Magnetic moments of Sr4V6O13 (I-43m)

The starting structure is that of Ca4Al6O13 (I-43m), with Al replaced by V, and Ca replaced by Sr.

Method
VASP relaxed the atoms and the lattice in PBE+U, with PBE PAW potentials (O, V_pv, Sr_sv), a 520 eV cutoff, Gaussian smearing of 0.05 eV, U = 3.25 eV on V d and 4×4×4 k-points along the computed cell's own vectors. r2SCAN was run once at that geometry, with no U, from the same starting spins. The spins are collinear and spin–orbit coupling is left out, so no moment has an orbital part. An atom's moment is the part within a sphere round it, so the atoms' moments needn't add up to the cell's. In a test, such moments on V to Ni lay typically 0.2 to 0.4 μB from measured ordered moments. In a test, a search of spin orders like the one below ended with antiparallel spins for three in four known antiferromagnets, and with parallel ones for seven in eight ferromagnets.

Computing times, on virtual CPUs of a shared Intel Xeon server
Method | k-points | Work | Runs | Total CPU time
PBE+U (VASP) | 4×4×4 | 1 cell of 23 atoms, relaxed | 4 | 3.6 h
r2SCAN (VASP) | 4×4×4 | 1 cell of 23 atoms, fixed geometry | 1 | 72 min
A total includes any relaxation, mostly from another method's geometry, and further runs for band edges, spin states, other properties or references, whose cells and meshes can differ.

The PBE+U formation energy is against the pure elements, each relaxed by the same method but with no U on V. It includes the fitted corrections of Wang et al. (2021) that the Materials Project uses: −0.687 eV for each O and −1.700 eV for each V. In a test on known compounds, such values lay typically 0.05 eV per atom from measured enthalpies, and over 0.18 in one case of ten. It doesn't show whether the crystal is stable against other compounds.

Results
Property | Method and value
Net spin moment of the 23-atom cell | PBE+U gives 12.00 μB, r2SCAN gives 12.00 μB
Formation energy | PBE+U gives −2.645 eV/atom
Volume | PBE+U gives 18.98 Å³ per atom

In PBE+U the state given has parallel spins, and a gap at the computed k-points. Its spins started with sizes of 3 μB on V. The crystal was first relaxed from a start with parallel spins, and two other patterns of signs were then tried at that geometry. The first state is the one given. The nearest other had antiparallel spins that don't cancel, with a net moment of 8.00 μB for this cell, and lay 18 meV per atom of V above it. An order that wasn't tried may lie lower. The relaxation kept the symmetry of the atoms and their starting spins. Any distortions of under 0.02 Å were then averaged out.

Structure
The crystal is cubic (I-43m). Its 23-atom cell in JSON:
{"lattice_angstrom": [[-4.7788, 4.7788, 4.7788], [4.7788, -4.7788, 4.7788], [4.7788, 4.7788, -4.7788]], "species": ["O", "O", "O", "O", "O", "O", "O", "O", "O", "O", "O", "O", "O", "V", "V", "V", "V", "V", "V", "Sr", "Sr", "Sr", "Sr"], "fractional": [[0.0, 0.0, 0.0], [0.5453, 0.2795, 0.5453], [0.7205, 0.2658, 0.2658], [0.2658, 0.2658, 0.7205], [0.7342, 0.4547, 0.0], [0.0, 0.4547, 0.7342], [0.0, 0.7342, 0.4547], [0.2795, 0.5453, 0.5453], [0.5453, 0.5453, 0.2795], [0.4547, 0.7342, 0.0], [0.2658, 0.7205, 0.2658], [0.4547, 0.0, 0.7342], [0.7342, 0.0, 0.4547], [0.75, 0.25, 0.5], [0.75, 0.5, 0.25], [0.25, 0.5, 0.75], [0.5, 0.75, 0.25], [0.5, 0.25, 0.75], [0.25, 0.75, 0.5], [0.0, 0.6947, 0.0], [0.6947, 0.0, 0.0], [0.0, 0.0, 0.6947], [0.3053, 0.3053, 0.3053]]}

Spin moments in μB, in the same order of atoms:
PBE+U: 0.00 −0.02 −0.02 −0.02 −0.02 −0.02 −0.02 −0.02 −0.02 −0.02 −0.02 −0.02 −0.02 1.92 1.92 1.92 1.92 1.92 1.92 0.01 0.01 0.01 0.01
r2SCAN: 0.00 −0.02 −0.02 −0.02 −0.02 −0.02 −0.02 −0.02 −0.02 −0.02 −0.02 −0.02 −0.02 1.88 1.88 1.88 1.88 1.88 1.88 0.01 0.01 0.01 0.01